Relaxed structures: Zn6S5Se

In Zn6S5Se, every Zn atom was replaced by Mg, Cd or Hg. Each began in the structure of Zn6S5Se, and the atoms and the lattice relaxed within its symmetry.

Mg6S5Se (P3m1), relaxed in PBE (GPAW):
{"group": "P3m1", "cell": {"a": 4.066, "c": 19.828}, "sites": [["Mg", "1a", 0, 0, 0.3266], ["Mg", "1a", 0, 0, 0.6699], ["Mg", "1b", "1/3", "2/3", 0.5065], ["Mg", "1b", "1/3", "2/3", 0.9989], ["Mg", "1c", "2/3", "1/3", 0.1622], ["Mg", "1c", "2/3", "1/3", 0.8344], ["S", "1a", 0, 0, 0.7945], ["S", "1b", "1/3", "2/3", 0.123], ["S", "1b", "1/3", "2/3", 0.6307], ["S", "1c", "2/3", "1/3", 0.2868], ["S", "1c", "2/3", "1/3", 0.959], ["Se", "1a", 0, 0, 0.4574]]}

Cd6S5Se (P3m1), relaxed in PBE (GPAW):
{"group": "P3m1", "cell": {"a": 4.215, "c": 20.647}, "sites": [["Cd", "1a", 0, 0, 0.3275], ["Cd", "1a", 0, 0, 0.67], ["Cd", "1b", "1/3", "2/3", 0.5061], ["Cd", "1b", "1/3", "2/3", 0.9989], ["Cd", "1c", "2/3", "1/3", 0.1631], ["Cd", "1c", "2/3", "1/3", 0.8344], ["S", "1a", 0, 0, 0.7942], ["S", "1b", "1/3", "2/3", 0.1231], ["S", "1b", "1/3", "2/3", 0.6299], ["S", "1c", "2/3", "1/3", 0.2873], ["S", "1c", "2/3", "1/3", 0.9586], ["Se", "1a", 0, 0, 0.457]]}

Hg6S5Se (P3m1), relaxed in PBE (GPAW):
{"group": "P3m1", "cell": {"a": 4.276, "c": 20.983}, "sites": [["Hg", "1a", 0, 0, 0.3273], ["Hg", "1a", 0, 0, 0.6703], ["Hg", "1b", "1/3", "2/3", 0.5064], ["Hg", "1b", "1/3", "2/3", 0.9987], ["Hg", "1c", "2/3", "1/3", 0.163], ["Hg", "1c", "2/3", "1/3", 0.8345], ["S", "1a", 0, 0, 0.7942], ["S", "1b", "1/3", "2/3", 0.1231], ["S", "1b", "1/3", "2/3", 0.6297], ["S", "1c", "2/3", "1/3", 0.2874], ["S", "1c", "2/3", "1/3", 0.9586], ["Se", "1a", 0, 0, 0.4568]]}
